Relaxed structures: NaScF4

In NaScF4, a fraction x of the Na atoms was replaced by Li. Every composition used one cell of 12 atoms with 2 of these sites, and the atoms and the lattice relaxed.

NaScF4 (R-3m), relaxed in PBE (VASP):
{"group": "R-3m", "cell": {"a": 3.775, "c": 18.477}, "sites": [["F", "6c", 0, 0, 0.1085], ["F", "6c", 0, 0, 0.3587], ["Na", "3b", 0, 0, 0.5], ["Sc", "3a", 0, 0, 0]]}

LiScF4 (C2/m), relaxed in PBE (VASP):
{"group": "C2/m", "cell": {"a": 6.448, "b": 3.722, "c": 6.133, "beta": 110.51}, "sites": [["F", "4i", 0.116, 0, 0.3482], ["F", "4i", 0.1364, 0.5, 0.9093], ["Li", "2d", 0, 0.5, 0.5], ["Sc", "2a", 0, 0, 0]]}
